Crystal record: SrSbO3 (C2/m)

This crystal was derived from BaBiO3 (C2/m) by replacing Bi by Sb, then replacing Ba by Sr.

The geometry is from PBEsol (VASP, 520 eV cutoff) under symmetry constraints. Values from the hybrid HSE06 (VASP) and the machine-learned potential MACE-MPA-0 follow a separate relaxation.

Computing times, on virtual CPUs of a shared Intel Xeon server
Method | k-points | One run
PBEsol (VASP) | 5×5×5 | 2.5 min on 1 CPU
r2SCAN (VASP) | 5×5×5 | 4.8 min on 2 CPUs
M11-L (VASP) | 5×5×5 | 11 min on 4 CPUs
Hartree-Fock (VASP) | 3×3×3 | 6.4 min on 12 CPUs
HSE06 (VASP) | 3×3×3 | 4.6 min on 16 CPUs
MACE-MPA-0 | n/a | under 1 s on 1 CPU
One run is the wall time to compute the 10-atom cell from scratch, at fixed geometry with those k-points, plus any analysis of its bands, orbitals and charges, which differs between methods. Semilocal runs correct the energies, forces and stresses of HSE06 (VASP) for a coarse k-mesh, and a single run's time leaves them out.

Spin-orbit coupling is left out of the properties listed below, though the crystal holds Sb. The HSE06 k-mesh is coarse, which can put its gap about 0.05 eV off.

data_SrSbO3
_symmetry_space_group_name_H-M 'C2/m'
_symmetry_Int_Tables_number 12
_cell_length_a 10.073
_cell_length_b 5.843
_cell_length_c 5.909
_cell_angle_alpha 90
_cell_angle_beta 124.9
_cell_angle_gamma 90
loop_
_atom_site_label
_atom_site_fract_x
_atom_site_fract_y
_atom_site_fract_z
O1 0.2656 0 0.172
O2 0.0534 0.259 0.3196
Sr1 0.2475 0 0.7333
Sb1 0 0 0
Sb2 0 0.5 0.5

Sr has 5 O at 2.49 to 2.61 Å; Sb has 6 O at 2.02 to 2.25 Å.

At 0 K, PBEsol finds no imaginary vibration at the zone centre, though MACE-MPA-0 finds it unstable, with imaginary vibration in a supercell of 80 atoms (down to 99i cm⁻¹).

Property | PBEsol | HSE06 | MACE-MPA-0
Band gap (eV) | 0.86 | 1.89 | n/a
Formation energy (eV/atom) | −2.147 | −2.057 | −2.186
Volume per atom (Å³) | 14.26 | 14.30 | 14.85
Mean static permittivity | 36.4 | n/a | n/a
Bulk modulus (GPa) | 137 | n/a | 114
Harmonic-mean electron mass (m_e) | 0.341 | n/a | n/a

In PBEsol the gap is indirect; the valence edge is mainly O p and Sb s; the conduction edge is mainly O p, Sb s and Sb p. Hartree-Fock typically makes a semiconductor's gap 5.9 eV too wide. Hartree-Fock in the program VASP disagrees on the band gap, giving 7.80 eV.